Relaxed structures: Ga5NAs3Sb

In Ga5NAs3Sb, every Sb atom was replaced by P or Bi. Each began in the structure of Ga5NAs3Sb, and the atoms and the lattice relaxed within its symmetry.

Ga5NAs3Sb (R3m), unstable to distortion according to a learned potential, relaxed in BEEF-vdW (VASP):
{"group": "R3m", "cell": {"a": 4.01, "c": 49.389}, "sites": [["As", "3a", 0, 0, 0.4547], ["As", "3a", 0, 0, 0.6421], ["As", "3a", 0, 0, 0.8561], ["Ga", "3a", 0, 0, 0.2077], ["Ga", "3a", 0, 0, 0.4049], ["Ga", "3a", 0, 0, 0.5908], ["Ga", "3a", 0, 0, 0.8061], ["Ga", "3a", 0, 0, 0.9925], ["N", "3a", 0, 0, 0.2476], ["Sb", "3a", 0, 0, 0.0475]]}

Ga5NAs3P (R3m), unstable to distortion according to a learned potential, relaxed in PBEsol (VASP):
{"group": "R3m", "cell": {"a": 3.827, "c": 46.942}, "sites": [["As", "3a", 0, 0, 0.1452], ["As", "3a", 0, 0, 0.3544], ["As", "3a", 0, 0, 0.5497], ["Ga", "3a", 0, 0, 0.002], ["Ga", "3a", 0, 0, 0.1968], ["Ga", "3a", 0, 0, 0.4066], ["Ga", "3a", 0, 0, 0.6017], ["Ga", "3a", 0, 0, 0.7916], ["N", "3a", 0, 0, 0.7502], ["P", "3a", 0, 0, 0.9519]]}

Ga5NAs3P (R3m), unstable to distortion according to a learned potential, relaxed in BEEF-vdW (VASP):
{"group": "R3m", "cell": {"a": 3.907, "c": 47.799}, "sites": [["As", "3a", 0, 0, 0.4503], ["As", "3a", 0, 0, 0.646], ["As", "3a", 0, 0, 0.8547], ["Ga", "3a", 0, 0, 0.2082], ["Ga", "3a", 0, 0, 0.3982], ["Ga", "3a", 0, 0, 0.5937], ["Ga", "3a", 0, 0, 0.803], ["Ga", "3a", 0, 0, 0.9982], ["N", "3a", 0, 0, 0.2494], ["P", "3a", 0, 0, 0.0482]]}

Ga5NAs3Bi (R3m), unstable to distortion according to a learned potential, relaxed in PBEsol (VASP):
{"group": "R3m", "cell": {"a": 3.933, "c": 49.077}, "sites": [["As", "3a", 0, 0, 0.1434], ["As", "3a", 0, 0, 0.3595], ["As", "3a", 0, 0, 0.5439], ["Bi", "3a", 0, 0, 0.9533], ["Ga", "3a", 0, 0, 0.0095], ["Ga", "3a", 0, 0, 0.1928], ["Ga", "3a", 0, 0, 0.4104], ["Ga", "3a", 0, 0, 0.593], ["Ga", "3a", 0, 0, 0.7919], ["N", "3a", 0, 0, 0.7523]]}

Ga5NAs3Bi (R3m), unstable to distortion according to a learned potential, relaxed in BEEF-vdW (VASP):
{"group": "R3m", "cell": {"a": 4.028, "c": 50.213}, "sites": [["As", "3a", 0, 0, 0.4564], ["As", "3a", 0, 0, 0.6405], ["As", "3a", 0, 0, 0.8566], ["Bi", "3a", 0, 0, 0.0471], ["Ga", "3a", 0, 0, 0.2078], ["Ga", "3a", 0, 0, 0.4074], ["Ga", "3a", 0, 0, 0.5895], ["Ga", "3a", 0, 0, 0.8074], ["Ga", "3a", 0, 0, 0.9904], ["N", "3a", 0, 0, 0.247]]}
